Relaxed structures: Ba4Zr3SnO12

Biaxial strain was applied to Ba4Zr3SnO12 in the (001) plane. Positive strain is tensile. The atoms and the rest of the lattice relaxed, so that the only stress is the imposed one.

Ba4Zr3SnO12 (P4/mmm), relaxed in PBEsol (our DFT code):
{"group": "P4/mmm", "cell": {"a": 4.173, "c": 16.612}, "sites": [["Ba", "2g", 0, 0, 0.1224], ["Ba", "2g", 0, 0, 0.374], ["O", "2e", 0, 0.5, 0.5], ["O", "2f", 0, 0.5, 0], ["O", "2h", 0.5, 0.5, 0.1229], ["O", "2h", 0.5, 0.5, 0.374], ["O", "4i", 0, 0.5, 0.2492], ["Sn", "1c", 0.5, 0.5, 0], ["Zr", "1d", 0.5, 0.5, 0.5], ["Zr", "2h", 0.5, 0.5, 0.2486]]}

Ba4Zr3SnO12 (P4/mmm), relaxed in PBE (VASP):
{"group": "P4/mmm", "cell": {"a": 4.222, "c": 16.811}, "sites": [["Ba", "2g", 0, 0, 0.1224], ["Ba", "2g", 0, 0, 0.374], ["O", "2e", 0, 0.5, 0.5], ["O", "2f", 0, 0.5, 0], ["O", "2h", 0.5, 0.5, 0.1231], ["O", "2h", 0.5, 0.5, 0.3741], ["O", "4i", 0, 0.5, 0.2493], ["Sn", "1c", 0.5, 0.5, 0], ["Zr", "1d", 0.5, 0.5, 0.5], ["Zr", "2h", 0.5, 0.5, 0.2489]]}

Ba4Zr3SnO12 (P4/mmm), -2% biaxial strain in the (001) plane, relaxed in PBEsol (our DFT code):
{"group": "P4/mmm", "cell": {"a": 4.09, "c": 16.801}, "sites": [["Ba", "2g", 0, 0, 0.1225], ["Ba", "2g", 0, 0, 0.3741], ["O", "2e", 0, 0.5, 0.5], ["O", "2f", 0, 0.5, 0], ["O", "2h", 0.5, 0.5, 0.123], ["O", "2h", 0.5, 0.5, 0.3741], ["O", "4i", 0, 0.5, 0.2491], ["Sn", "1c", 0.5, 0.5, 0], ["Zr", "1d", 0.5, 0.5, 0.5], ["Zr", "2h", 0.5, 0.5, 0.2487]]}

Ba4Zr3SnO12 (P4/mmm), -2% biaxial strain in the (001) plane, relaxed in r2SCAN (our DFT code):
{"group": "P4/mmm", "cell": {"a": 4.11, "c": 16.899}, "sites": [["Ba", "2g", 0, 0, 0.1221], ["Ba", "2g", 0, 0, 0.3739], ["O", "2e", 0, 0.5, 0.5], ["O", "2f", 0, 0.5, 0], ["O", "2h", 0.5, 0.5, 0.1223], ["O", "2h", 0.5, 0.5, 0.3739], ["O", "4i", 0, 0.5, 0.2487], ["Sn", "1c", 0.5, 0.5, 0], ["Zr", "1d", 0.5, 0.5, 0.5], ["Zr", "2h", 0.5, 0.5, 0.2483]]}

Ba4Zr3SnO12 (P4/mmm), -1% biaxial strain in the (001) plane, relaxed in PBEsol (our DFT code):
{"group": "P4/mmm", "cell": {"a": 4.131, "c": 16.704}, "sites": [["Ba", "2g", 0, 0, 0.1224], ["Ba", "2g", 0, 0, 0.374], ["O", "2e", 0, 0.5, 0.5], ["O", "2f", 0, 0.5, 0], ["O", "2h", 0.5, 0.5, 0.1229], ["O", "2h", 0.5, 0.5, 0.3741], ["O", "4i", 0, 0.5, 0.2491], ["Sn", "1c", 0.5, 0.5, 0], ["Zr", "1d", 0.5, 0.5, 0.5], ["Zr", "2h", 0.5, 0.5, 0.2486]]}

Ba4Zr3SnO12 (P4/mmm), -1% biaxial strain in the (001) plane, relaxed in r2SCAN (our DFT code):
{"group": "P4/mmm", "cell": {"a": 4.152, "c": 16.797}, "sites": [["Ba", "2g", 0, 0, 0.122], ["Ba", "2g", 0, 0, 0.3739], ["O", "2e", 0, 0.5, 0.5], ["O", "2f", 0, 0.5, 0], ["O", "2h", 0.5, 0.5, 0.1223], ["O", "2h", 0.5, 0.5, 0.3739], ["O", "4i", 0, 0.5, 0.2488], ["Sn", "1c", 0.5, 0.5, 0], ["Zr", "1d", 0.5, 0.5, 0.5], ["Zr", "2h", 0.5, 0.5, 0.2483]]}

Ba4Zr3SnO12 (P4/mmm), +1% biaxial strain in the (001) plane, relaxed in PBEsol (our DFT code):
{"group": "P4/mmm", "cell": {"a": 4.215, "c": 16.526}, "sites": [["Ba", "2g", 0, 0, 0.1223], ["Ba", "2g", 0, 0, 0.3739], ["O", "2e", 0, 0.5, 0.5], ["O", "2f", 0, 0.5, 0], ["O", "2h", 0.5, 0.5, 0.1229], ["O", "2h", 0.5, 0.5, 0.374], ["O", "4i", 0, 0.5, 0.2492], ["Sn", "1c", 0.5, 0.5, 0], ["Zr", "1d", 0.5, 0.5, 0.5], ["Zr", "2h", 0.5, 0.5, 0.2486]]}

Ba4Zr3SnO12 (P4/mmm), +1% biaxial strain in the (001) plane, relaxed in r2SCAN (our DFT code):
{"group": "P4/mmm", "cell": {"a": 4.235, "c": 16.61}, "sites": [["Ba", "2g", 0, 0, 0.1219], ["Ba", "2g", 0, 0, 0.3738], ["O", "2e", 0, 0.5, 0.5], ["O", "2f", 0, 0.5, 0], ["O", "2h", 0.5, 0.5, 0.1222], ["O", "2h", 0.5, 0.5, 0.3739], ["O", "4i", 0, 0.5, 0.2488], ["Sn", "1c", 0.5, 0.5, 0], ["Zr", "1d", 0.5, 0.5, 0.5], ["Zr", "2h", 0.5, 0.5, 0.2483]]}

Ba4Zr3SnO12 (P4/mmm), +2% biaxial strain in the (001) plane, relaxed in PBEsol (our DFT code):
{"group": "P4/mmm", "cell": {"a": 4.256, "c": 16.446}, "sites": [["Ba", "2g", 0, 0, 0.1222], ["Ba", "2g", 0, 0, 0.3739], ["O", "2e", 0, 0.5, 0.5], ["O", "2f", 0, 0.5, 0], ["O", "2h", 0.5, 0.5, 0.1229], ["O", "2h", 0.5, 0.5, 0.374], ["O", "4i", 0, 0.5, 0.2492], ["Sn", "1c", 0.5, 0.5, 0], ["Zr", "1d", 0.5, 0.5, 0.5], ["Zr", "2h", 0.5, 0.5, 0.2487]]}

Ba4Zr3SnO12 (P4/mmm), +2% biaxial strain in the (001) plane, relaxed in PBE (VASP):
{"group": "P4/mmm", "cell": {"a": 4.306, "c": 16.636}, "sites": [["Ba", "2g", 0, 0, 0.1222], ["Ba", "2g", 0, 0, 0.374], ["O", "2e", 0, 0.5, 0.5], ["O", "2f", 0, 0.5, 0], ["O", "2h", 0.5, 0.5, 0.1231], ["O", "2h", 0.5, 0.5, 0.3741], ["O", "4i", 0, 0.5, 0.2494], ["Sn", "1c", 0.5, 0.5, 0], ["Zr", "1d", 0.5, 0.5, 0.5], ["Zr", "2h", 0.5, 0.5, 0.2489]]}

Ba4Zr3SnO12 (P4/mmm), +2% biaxial strain in the (001) plane, relaxed in r2SCAN (our DFT code):
{"group": "P4/mmm", "cell": {"a": 4.277, "c": 16.526}, "sites": [["Ba", "2g", 0, 0, 0.1218], ["Ba", "2g", 0, 0, 0.3738], ["O", "2e", 0, 0.5, 0.5], ["O", "2f", 0, 0.5, 0], ["O", "2h", 0.5, 0.5, 0.1222], ["O", "2h", 0.5, 0.5, 0.3739], ["O", "4i", 0, 0.5, 0.2488], ["Sn", "1c", 0.5, 0.5, 0], ["Zr", "1d", 0.5, 0.5, 0.5], ["Zr", "2h", 0.5, 0.5, 0.2484]]}

Ba4Zr3SnO12 (P4/mmm), +2% biaxial strain in the (001) plane, other dimensions held, relaxed in PBEsol (our DFT code):
{"group": "P4/mmm", "cell": {"a": 4.256, "c": 16.612}, "sites": [["Ba", "2g", 0, 0, 0.1221], ["Ba", "2g", 0, 0, 0.3739], ["O", "2e", 0, 0.5, 0.5], ["O", "2f", 0, 0.5, 0], ["O", "2h", 0.5, 0.5, 0.1229], ["O", "2h", 0.5, 0.5, 0.374], ["O", "4i", 0, 0.5, 0.2493], ["Sn", "1c", 0.5, 0.5, 0], ["Zr", "1d", 0.5, 0.5, 0.5], ["Zr", "2h", 0.5, 0.5, 0.2488]]}

Ba4Zr3SnO12 (P4/mmm), +2% biaxial strain in the (001) plane, other dimensions held, relaxed in r2SCAN (our DFT code):
{"group": "P4/mmm", "cell": {"a": 4.277, "c": 16.701}, "sites": [["Ba", "2g", 0, 0, 0.1217], ["Ba", "2g", 0, 0, 0.3738], ["O", "2e", 0, 0.5, 0.5], ["O", "2f", 0, 0.5, 0], ["O", "2h", 0.5, 0.5, 0.1222], ["O", "2h", 0.5, 0.5, 0.3739], ["O", "4i", 0, 0.5, 0.2489], ["Sn", "1c", 0.5, 0.5, 0], ["Zr", "1d", 0.5, 0.5, 0.5], ["Zr", "2h", 0.5, 0.5, 0.2484]]}
